Relaxed structures: CaNi2Cu4

Films of CaNi2Cu4 were cut with (100) or (101) faces. Each has the bulk's composition, and bare surfaces. Indices refer to the conventional cell of the ordered crystal (I4/mmm). The in-plane lattice was held at the bulk's, and all atoms relaxed.

The (100) surface of CaNi2Cu4 (I4/mmm), 9.3 Å film, relaxed in r2SCAN:
21
Lattice="6.2237 0 0 0 4.7985 0 0 0 21.6122" pbc="T T F"
Cu 1.661 0 6.532
Cu 4.563 0 6.532
Ca 3.112 2.399 7.308
Ni 0 1.191 7.912
Ni 0 3.607 7.912
Cu 1.93 0 8.902
Cu 4.293 0 8.902
Cu 1.333 2.399 9.56
Cu 4.891 2.399 9.56
Ca 0 0 10.806
Ni 3.112 1.181 10.806
Ni 3.112 3.618 10.806
Cu 1.333 2.399 12.052
Cu 4.891 2.399 12.052
Cu 1.93 0 12.711
Cu 4.293 0 12.711
Ni 0 1.191 13.7
Ni 0 3.607 13.7
Ca 3.112 2.399 14.304
Cu 1.661 0 15.08
Cu 4.563 0 15.08

The (100) surface of CaNi2Cu4 (I4/mmm), 9.3 Å film, relaxed in PBEsol:
21
Lattice="6.1916 0 0 0 4.7752 0 0 0 21.6122" pbc="T T F"
Cu 1.716 0 6.555
Cu 4.475 0 6.555
Ca 3.096 2.388 7.365
Ni 0 1.184 7.899
Ni 0 3.591 7.899
Cu 1.914 0 8.921
Cu 4.277 0 8.921
Cu 1.307 2.388 9.567
Cu 4.884 2.388 9.567
Ca 0 0 10.806
Ni 3.096 1.181 10.806
Ni 3.096 3.594 10.806
Cu 1.307 2.388 12.045
Cu 4.884 2.388 12.045
Cu 1.914 0 12.692
Cu 4.277 0 12.692
Ni 0 1.184 13.713
Ni 0 3.591 13.713
Ca 3.096 2.388 14.247
Cu 1.716 0 15.057
Cu 4.475 0 15.057
